Monoclinic CsNa2Sc3Se6 from first principles

CsNa2Sc3Se6 was built from KScSe2 (R3m) by replacing 66.7% of the K by Na in an ordered pattern, then replacing K by Cs.

Method
Structure relaxed by r2SCAN in our DFT code. Also run on that structure: the hybrid HSE06 (our DFT code). Relaxed separately: PBEsol (our DFT code).

Computing times, on virtual CPUs of a shared AMD EPYC server
Method | k-points | One run
r2SCAN (our DFT code) | 5×5×4 | 2.3 min on 1 CPU
PBEsol (our DFT code) | 5×5×4 | 90 s on 1 CPU
LAK (VASP) | 5×5×4 | not given
TASK (VASP) | 5×5×4 | not given
HSE06 (our DFT code) | 3×3×2 | 50 s on 2 CPUs
HISS+SOC (our DFT code) | 3×3×2 | 3 min on 6 CPUs
One run is the wall time to compute the 12-atom cell from scratch, at fixed geometry with those k-points, plus any analysis of its bands, orbitals and charges, which differs between methods.

Structure
data_CsNa2Sc3Se6
_symmetry_space_group_name_H-M 'Cm'
_symmetry_Int_Tables_number 8
_cell_length_a 6.889
_cell_length_b 11.918
_cell_length_c 7.967
_cell_angle_alpha 90
_cell_angle_beta 106.73
_cell_angle_gamma 90
loop_
_atom_site_label
_atom_site_fract_x
_atom_site_fract_y
_atom_site_fract_z
Na1 0.1629 0.167 0.9954
Cs1 0.6642 0 0.0015
Sc1 0.3366 0.1665 0.5064
Sc2 0.8348 0 0.5063
Se1 0.2434 0.3286 0.7033
Se2 0.2189 0 0.7034
Se3 0.4433 0.3276 0.3092
Se4 0.4276 0 0.3131

Cs has 6 Se at 3.30 to 3.35 Å; Na has 6 Se at 3.15 to 3.32 Å; Sc has 6 Se at 2.66 to 2.81 Å.

Properties
Property | r2SCAN | HSE06 | PBEsol
Band gap (eV) | 1.79 | 2.37 | 1.30
Formation energy (eV/atom) | −1.767 | n/a | −1.532
Volume per atom (Å³) | 26.10 | n/a | 25.21
Mean static permittivity | 18.9 | n/a | 19.8
Bulk modulus (GPa) | n/a | n/a | 43
Mean electronic permittivity | 6.07 | n/a | 7.20

In r2SCAN the gap is indirect; the valence edge is mainly Se p; the conduction edge is mainly Sc d. Local-orbital rev-vdW-DF2 in the program CP2K has no result, as it failed a test of convergence.

Stability
At 0 K, r2SCAN finds no imaginary vibration at the zone centre.